Relaxed structures: MnPt4CoNi3

Biaxial strain was applied to MnPt4CoNi3 in the (001) plane. Positive strain is tensile. Indices refer to the conventional cell of the ordered crystal (Imm2). On the tetragonal axes of the simpler crystal in which Co and Ni aren't told apart, (001) is of the type {100}. The atoms and the rest of the lattice relaxed, so that the only stress is the imposed one.

MnPt4CoNi3 (Imm2), spin-polarized, relaxed in PBEsol:
{"group": "Imm2", "cell": {"a": 3.663, "b": 7.972, "c": 7.939}, "sites": [["Co", "2a", 0, 0, 0.6543], ["Mn", "2a", 0, 0, 0.0008], ["Ni", "2a", 0, 0, 0.3432], ["Ni", "4d", 0, 0.3434, 0.0023], ["Pt", "4d", 0, 0.3335, 0.6658], ["Pt", "4d", 0, 0.3349, 0.3327]]}

MnPt4CoNi3 (Imm2), +1% biaxial strain in the (001) plane, spin-polarized, relaxed in PBEsol:
{"group": "Imm2", "cell": {"a": 3.7, "b": 8.052, "c": 7.875}, "sites": [["Co", "2a", 0, 0, 0.6548], ["Mn", "2a", 0, 0, 0.001], ["Ni", "2a", 0, 0, 0.3429], ["Ni", "4d", 0, 0.3433, 0.002], ["Pt", "4d", 0, 0.3338, 0.6668], ["Pt", "4d", 0, 0.3356, 0.3318]]}

MnPt4CoNi3 (Imm2), +1% biaxial strain in the (001) plane, spin-polarized, relaxed in r2SCAN:
{"group": "Imm2", "cell": {"a": 3.763, "b": 8.119, "c": 7.928}, "sites": [["Co", "2a", 0, 0, 0.6561], ["Mn", "2a", 0, 0, 0.0004], ["Ni", "2a", 0, 0, 0.3449], ["Ni", "4d", 0, 0.3442, 0.0009], ["Pt", "4d", 0, 0.3333, 0.6683], ["Pt", "4d", 0, 0.3343, 0.33]]}

MnPt4CoNi3 (Imm2), +2% biaxial strain in the (001) plane, spin-polarized, relaxed in PBEsol:
{"group": "Imm2", "cell": {"a": 3.736, "b": 8.132, "c": 7.818}, "sites": [["Co", "2a", 0, 0, 0.6553], ["Mn", "2a", 0, 0, 0.0013], ["Ni", "2a", 0, 0, 0.3425], ["Ni", "4d", 0, 0.3432, 0.0017], ["Pt", "4d", 0, 0.3339, 0.6678], ["Pt", "4d", 0, 0.3362, 0.3309]]}

MnPt4CoNi3 (Imm2), +2% biaxial strain in the (001) plane, spin-polarized, relaxed in r2SCAN:
{"group": "Imm2", "cell": {"a": 3.8, "b": 8.199, "c": 7.878}, "sites": [["Co", "2a", 0, 0, 0.6569], ["Mn", "2a", 0, 0, 0.0008], ["Ni", "2a", 0, 0, 0.3448], ["Ni", "4d", 0, 0.3443, 0.0003], ["Pt", "4d", 0, 0.3336, 0.6694], ["Pt", "4d", 0, 0.3348, 0.3291]]}

MnPt4CoNi3 (Imm2), +3% biaxial strain in the (001) plane, spin-polarized, relaxed in PBEsol:
{"group": "Imm2", "cell": {"a": 3.773, "b": 8.211, "c": 7.769}, "sites": [["Co", "2a", 0, 0, 0.6559], ["Mn", "2a", 0, 0, 0.0015], ["Ni", "2a", 0, 0, 0.3421], ["Ni", "4d", 0, 0.3432, 0.0015], ["Pt", "4d", 0, 0.334, 0.6686], ["Pt", "4d", 0, 0.3369, 0.3302]]}

MnPt4CoNi3 (Imm2), +3% biaxial strain in the (001) plane, spin-polarized, relaxed in r2SCAN:
{"group": "Imm2", "cell": {"a": 3.837, "b": 8.279, "c": 7.834}, "sites": [["Co", "2a", 0, 0, 0.6577], ["Mn", "2a", 0, 0, 0.0011], ["Ni", "2a", 0, 0, 0.3446], ["Ni", "4d", 0, 0.3445, 0.9998], ["Pt", "4d", 0, 0.3338, 0.6702], ["Pt", "4d", 0, 0.3352, 0.3283]]}

MnPt4CoNi3 (Imm2), +3% biaxial strain in the (001) plane, other dimensions held, spin-polarized, relaxed in PBEsol:
{"group": "Imm2", "cell": {"a": 3.773, "b": 8.211, "c": 7.939}, "sites": [["Co", "2a", 0, 0, 0.6547], ["Mn", "2a", 0, 0, 0.0014], ["Ni", "2a", 0, 0, 0.3428], ["Ni", "4d", 0, 0.3433, 0.0021], ["Pt", "4d", 0, 0.3337, 0.6675], ["Pt", "4d", 0, 0.3361, 0.3309]]}

MnPt4CoNi3 (Imm2), +3% biaxial strain in the (001) plane, other dimensions held, spin-polarized, relaxed in r2SCAN:
{"group": "Imm2", "cell": {"a": 3.837, "b": 8.279, "c": 7.986}, "sites": [["Co", "2a", 0, 0, 0.6579], ["Mn", "2a", 0, 0, 0.0009], ["Ni", "2a", 0, 0, 0.3455], ["Ni", "4d", 0, 0.3446, 0.9997], ["Pt", "4d", 0, 0.3337, 0.6694], ["Pt", "4d", 0, 0.3346, 0.3287]]}
